Relaxed structures: YSn3

Hydrostatic pressure was applied to YSn3. The atoms and the lattice relaxed at each pressure.

YSn3 (Fm-3m), unstable to distortion according to a learned potential, relaxed in LDA (SIESTA):
{"group": "Fm-3m", "cell": {"a": 7.493}, "sites": [["Sn", "4b", 0, 0, 0.5], ["Sn", "8c", 0.25, 0.25, 0.25], ["Y", "4a", 0, 0, 0]]}

YSn3 (Fm-3m), at 1 GPa, relaxed in PBEsol (our DFT code):
{"group": "Fm-3m", "cell": {"a": 7.485}, "sites": [["Sn", "4b", 0, 0, 0.5], ["Sn", "8c", 0.25, 0.25, 0.25], ["Y", "4a", 0, 0, 0]]}

YSn3 (Fm-3m), at 1 GPa, relaxed in LDA (SIESTA):
{"group": "Fm-3m", "cell": {"a": 7.452}, "sites": [["Sn", "4b", 0, 0, 0.5], ["Sn", "8c", 0.25, 0.25, 0.25], ["Y", "4a", 0, 0, 0]]}

YSn3 (Fm-3m), at 2 GPa, relaxed in PBEsol (our DFT code):
{"group": "Fm-3m", "cell": {"a": 7.447}, "sites": [["Sn", "4b", 0, 0, 0.5], ["Sn", "8c", 0.25, 0.25, 0.25], ["Y", "4a", 0, 0, 0]]}

YSn3 (Fm-3m), at 2 GPa, relaxed in LDA (SIESTA):
{"group": "Fm-3m", "cell": {"a": 7.415}, "sites": [["Sn", "4b", 0, 0, 0.5], ["Sn", "8c", 0.25, 0.25, 0.25], ["Y", "4a", 0, 0, 0]]}

YSn3 (Fm-3m), at 3 GPa, relaxed in PBEsol (our DFT code):
{"group": "Fm-3m", "cell": {"a": 7.411}, "sites": [["Sn", "4b", 0, 0, 0.5], ["Sn", "8c", 0.25, 0.25, 0.25], ["Y", "4a", 0, 0, 0]]}

YSn3 (Fm-3m), at 3 GPa, relaxed in LDA (SIESTA):
{"group": "Fm-3m", "cell": {"a": 7.381}, "sites": [["Sn", "4b", 0, 0, 0.5], ["Sn", "8c", 0.25, 0.25, 0.25], ["Y", "4a", 0, 0, 0]]}
